Relaxed structures: NbW3Co8

In NbW3Co8, every Nb atom was replaced by Ti, Mn, Mo or Ta. Each began in the structure of NbW3Co8, and the atoms and the lattice relaxed within its symmetry.

TiW3Co8 (P-4m2), spin-polarized, relaxed in r2SCAN:
{"group": "P-4m2", "cell": {"a": 4.712, "c": 6.664}, "sites": [["Co", "4j", 0, 0.2496, 0.8744], ["Co", "4k", 0.2492, 0.5, 0.6247], ["Ti", "1d", 0, 0, 0.5], ["W", "1b", 0.5, 0.5, 0], ["W", "2g", 0, 0.5, 0.2411]]}

MnW3Co8 (P-4m2), spin-polarized, unstable to distortion according to a learned potential, relaxed in PBEsol:
{"group": "P-4m2", "cell": {"a": 4.592, "c": 6.522}, "sites": [["Co", "4j", 0, 0.2505, 0.8752], ["Co", "4k", 0.2488, 0.5, 0.6254], ["Mn", "1d", 0, 0, 0.5], ["W", "1b", 0.5, 0.5, 0], ["W", "2g", 0, 0.5, 0.2581]]}

MoW3Co8 (P-4m2), spin-polarized, relaxed in PBEsol:
{"group": "P-4m2", "cell": {"a": 4.619, "c": 6.532}, "sites": [["Co", "4j", 0, 0.2505, 0.8756], ["Co", "4k", 0.2503, 0.5, 0.6256], ["Mo", "1d", 0, 0, 0.5], ["W", "1b", 0.5, 0.5, 0], ["W", "2g", 0, 0.5, 0.2519]]}

TaW3Co8 (P-4m2), spin-polarized, relaxed in PBEsol:
{"group": "P-4m2", "cell": {"a": 4.641, "c": 6.563}, "sites": [["Co", "4j", 0, 0.2512, 0.8753], ["Co", "4k", 0.252, 0.5, 0.6252], ["Ta", "1d", 0, 0, 0.5], ["W", "1b", 0.5, 0.5, 0], ["W", "2g", 0, 0.5, 0.2389]]}

MnW3Co8 (P-4m2), held on the lattice of NbW3Co8, spin-polarized, relaxed in r2SCAN:
{"group": "P-4m2", "cell": {"a": 4.73, "c": 6.703}, "sites": [["Co", "4j", 0, 0.2489, 0.8732], ["Co", "4k", 0.2467, 0.5, 0.6235], ["Mn", "1d", 0, 0, 0.5], ["W", "1b", 0.5, 0.5, 0], ["W", "2g", 0, 0.5, 0.24]]}

MnW3Co8 (P-4m2), held on the lattice of NbW3Co8, spin-polarized, relaxed in PBEsol:
{"group": "P-4m2", "cell": {"a": 4.641, "c": 6.567}, "sites": [["Co", "4j", 0, 0.2509, 0.8754], ["Co", "4k", 0.2494, 0.5, 0.6256], ["Mn", "1d", 0, 0, 0.5], ["W", "1b", 0.5, 0.5, 0], ["W", "2g", 0, 0.5, 0.2557]]}
